Relaxed structures: TiTaSi4

One point defect at a time was put into TiTaSi4: Ti-on-Si antisite (10-fold site); Ti vacancy. The perfect cell has 36 atoms. Its lattice was held, and the atoms relaxed.

TiTaSi4 (F222), relaxed in r2SCAN (VASP):
{"group": "F222", "cell": {"a": 4.788, "b": 8.299, "c": 8.589}, "sites": [["Si", "8f", 0, 0.1537, 0], ["Si", "8i", 0.25, 0.0896, 0.25], ["Ta", "4d", 0.25, 0.25, 0.75], ["Ti", "4b", 0, 0, 0.5]]}

A neutral Ti-on-Si antisite (10-fold site) in TiTaSi4 (F222), 36-atom cell, relaxed in r2SCAN (VASP):
36
Lattice="0 -8.2991 0 -7.1816 0 4.2943 -7.1816 0 -4.2943" pbc="T T T"
Si -7.14 -1.227 -4.258
Ta -8.406 -6.217 -2.164
Ti -5.985 -7.709 -2.147
Ta -3.564 -6.217 -2.13
Si -5.985 -4.952 -2.147
Si -10.771 -4.887 -2.144
Si -8.39 -3.403 -2.142
Ta -5.985 -2.172 -2.147
Si -8.345 -0.714 -2.12
Ti -11.935 -8.296 -0.093
Si -9.575 -7.022 0
Si -4.796 -6.98 0.018
Si -11.993 -5.505 0.03
Si -7.158 -5.505 -0.03
Si -2.394 -5.417 0
Ti -9.575 -4.155 0
Ti -4.785 -4.118 0.001
Ti -0.002 -4.118 -0.001
Si -11.943 -2.881 -0.02
Si -7.208 -2.881 0.02
Si -2.394 -2.871 0
Si -9.575 -1.278 0
Si -4.83 -1.227 -0.036
Ti -2.394 -0.013 0
Ti -7.216 -8.296 0.093
Si -3.583 -7.541 2.111
Ta -5.985 -6.195 2.147
Si -8.38 -4.887 2.144
Si -10.761 -3.403 2.142
Si -5.985 -3.402 2.147
Ta -3.587 -2.047 2.126
Si -10.805 -0.714 2.12
Si -5.985 -0.716 2.147
Si -8.387 -7.541 2.183
Ta -8.382 -2.047 2.168
Si -7.173 -6.98 4.276

A neutral Ti-on-Si antisite (10-fold site) in TiTaSi4 (F222), 36-atom cell, relaxed in PBEsol (VASP):
36
Lattice="0 -8.2394 0 -7.1584 0 4.2904 -7.1584 0 -4.2904" pbc="T T T"
Si -7.12 -1.236 -4.257
Ta -8.376 -6.174 -2.162
Ti -5.965 -7.654 -2.145
Ta -3.555 -6.174 -2.128
Si -5.965 -4.911 -2.145
Si -10.737 -4.84 -2.142
Si -8.363 -3.391 -2.141
Ta -5.965 -2.154 -2.145
Si -8.32 -0.7 -2.119
Ti -11.9 -8.236 -0.087
Si -9.545 -6.957 0
Si -4.786 -6.919 0.013
Si -11.949 -5.474 0.026
Si -7.14 -5.474 -0.026
Si -2.386 -5.397 0
Ti -9.545 -4.123 0
Ti -4.77 -4.089 0.001
Ti -0.002 -4.089 -0.001
Si -11.905 -2.845 -0.019
Si -7.185 -2.845 0.019
Si -2.386 -2.834 0
Si -9.545 -1.283 0
Si -4.811 -1.236 -0.033
Ti -2.386 -0.014 0
Ti -7.189 -8.236 0.087
Si -3.573 -7.496 2.111
Ta -5.965 -6.15 2.145
Si -8.352 -4.84 2.142
Si -10.726 -3.391 2.141
Si -5.965 -3.386 2.145
Ta -3.575 -2.033 2.125
Si -10.769 -0.7 2.119
Si -5.965 -0.7 2.145
Si -8.358 -7.496 2.18
Ta -8.355 -2.033 2.166
Si -7.144 -6.919 4.277

A neutral Ti vacancy in TiTaSi4 (F222), 36-atom cell, relaxed in r2SCAN (VASP):
{"group": "C222", "cell": {"a": 8.589, "b": 14.363, "c": 8.299}, "sites": [["Si", "4i", 0, 0, 0.3469], ["Si", "4j", 0, 0.5, 0.1521], ["Si", "4k", 0.25, 0.25, 0.0891], ["Si", "4k", 0.25, 0.25, 0.4103], ["Si", "8l", 0.0002, 0.1672, 0.8431], ["Si", "8l", 0.0021, 0.3349, 0.3447], ["Si", "8l", 0.2428, 0.4225, 0.5774], ["Si", "8l", 0.2489, 0.4165, 0.9083], ["Ta", "4k", 0.25, 0.25, 0.7455], ["Ta", "8l", 0.248, 0.0839, 0.2476], ["Ti", "2a", 0, 0, 0], ["Ti", "4g", 0, 0.3334, 0], ["Ti", "4h", 0, 0.1663, 0.5]]}
